Relaxed structures: Mg2CdZn3Se6

One point defect at a time was put into Mg2CdZn3Se6: Mg vacancy (site 1 of 2); Zn vacancy (site 1 of 3). The perfect cell has 36 atoms. Its lattice was held, and the atoms relaxed.

A neutral Mg vacancy (site 1 of 2) in Mg2CdZn3Se6 (P3m1), 36-atom cell, spin-polarized, relaxed in PBEsol (VASP):
{"group": "P31m", "cell": {"a": 7.097, "c": 20.278}, "sites": [["Cd", "1a", 0, 0, 0.8394], ["Cd", "2b", "1/3", "2/3", 0.8374], ["Mg", "2b", "1/3", "2/3", 0.4983], ["Mg", "3c", 0, 0.67, 0.3345], ["Se", "1a", 0, 0, 0.2847], ["Se", "1a", 0, 0, 0.6218], ["Se", "1a", 0, 0, 0.969], ["Se", "2b", "1/3", "2/3", 0.2877], ["Se", "2b", "1/3", "2/3", 0.6279], ["Se", "2b", "1/3", "2/3", 0.9675], ["Se", "3c", 0, 0.6655, 0.1276], ["Se", "3c", 0, 0.6685, 0.7847], ["Se", "3c", 0, 0.6966, 0.4603], ["Zn", "1a", 0, 0, 0.1654], ["Zn", "2b", "1/3", "2/3", 0.1675], ["Zn", "3c", 0, 0.6654, 0.0068], ["Zn", "3c", 0, 0.675, 0.6618]]}

A neutral Zn vacancy (site 1 of 3) in Mg2CdZn3Se6 (P3m1), 36-atom cell, spin-polarized, relaxed in PBEsol (VASP):
{"group": "P31m", "cell": {"a": 7.097, "c": 20.278}, "sites": [["Cd", "1a", 0, 0, 0.8421], ["Cd", "2b", "1/3", "2/3", 0.841], ["Mg", "1a", 0, 0, 0.5007], ["Mg", "2b", "1/3", "2/3", 0.4987], ["Mg", "3c", 0, 0.6814, 0.3261], ["Se", "1a", 0, 0, 0.2711], ["Se", "1a", 0, 0, 0.6291], ["Se", "1a", 0, 0, 0.9711], ["Se", "2b", "1/3", "2/3", 0.2861], ["Se", "2b", "1/3", "2/3", 0.6279], ["Se", "2b", "1/3", "2/3", 0.9701], ["Se", "3c", 0, 0.6642, 0.1299], ["Se", "3c", 0, 0.6672, 0.7873], ["Se", "3c", 0, 0.6685, 0.4545], ["Zn", "2b", "1/3", "2/3", 0.1655], ["Zn", "3c", 0, 0.6651, 0.0112], ["Zn", "3c", 0, 0.666, 0.666]]}
